Y2Sc4InGaN8 (Fmm2)

This crystal was built from YSc2InN4 (Pmm2; itself made from ScN by substitution) by replacing 50% of the In by Ga in an ordered pattern.

Method
We optimised the atoms and lattice with plane-wave PBEsol in Quantum ESPRESSO, keeping the symmetry. We then ran PBE (VASP) on the result. For comparison we relaxed it with the machine-learned potential PET-OMat-S.

Computing times, on virtual CPUs of a shared server
Method | k-points | One run
PBEsol (Quantum ESPRESSO) | 5×5×5 | 2.7 min on 8 CPUs
PBE (VASP) | 5×5×5 | not given
PET-OMat-S | n/a | under 1 s on 1 CPU
One run is the wall time to compute the 16-atom cell from scratch, at fixed geometry with those k-points, plus any analysis of its bands, orbitals and charges, which differs between methods.

Structure
data_Y2Sc4InGaN8
_symmetry_space_group_name_H-M 'Fmm2'
_symmetry_Int_Tables_number 42
_cell_length_a 6.497
_cell_length_b 9.107
_cell_length_c 13
_cell_angle_alpha 90
_cell_angle_beta 90
_cell_angle_gamma 90
loop_
_atom_site_label
_atom_site_fract_x
_atom_site_fract_y
_atom_site_fract_z
N1 0.2547 0 0.2482
N2 0 0.2477 0.3678
N3 0.255 0 0.4881
N4 0 0.265 0.1327
Sc1 0.25 0.25 0.2522
Sc2 0 0 0.8724
Sc3 0 0 0.374
Y1 0.25 0.25 0.0033
Ga1 0 0 0.6433
In1 0 0 0.1256

Properties
Property | Method and value
Band gap (eV) | PBEsol gives 0.64, PBE gives 0.70
Formation energy (eV/atom) | PBEsol gives −1.446, PET-OMat-S gives −1.333
Volume per atom (Å³) | PBEsol gives 12.02, PET-OMat-S gives 12.46
Bulk modulus (GPa) | PET-OMat-S gives 158
Harmonic-mean electron mass (m_e) | PBE gives 0.280
Harmonic-mean hole mass (m_e) | PBE gives 0.38

In PBEsol the gap is direct in this ordered cell; the valence edge is mainly N p; the conduction edge is mainly Sc d and Y d.

Stability
At 0 K, PET-OMat-S finds no imaginary vibration in a supercell of 64 atoms. Its PBEsol energy of mixing from YSc2InN4 and YSc2GaN4 in the Pmm2 structure is −3 meV/atom.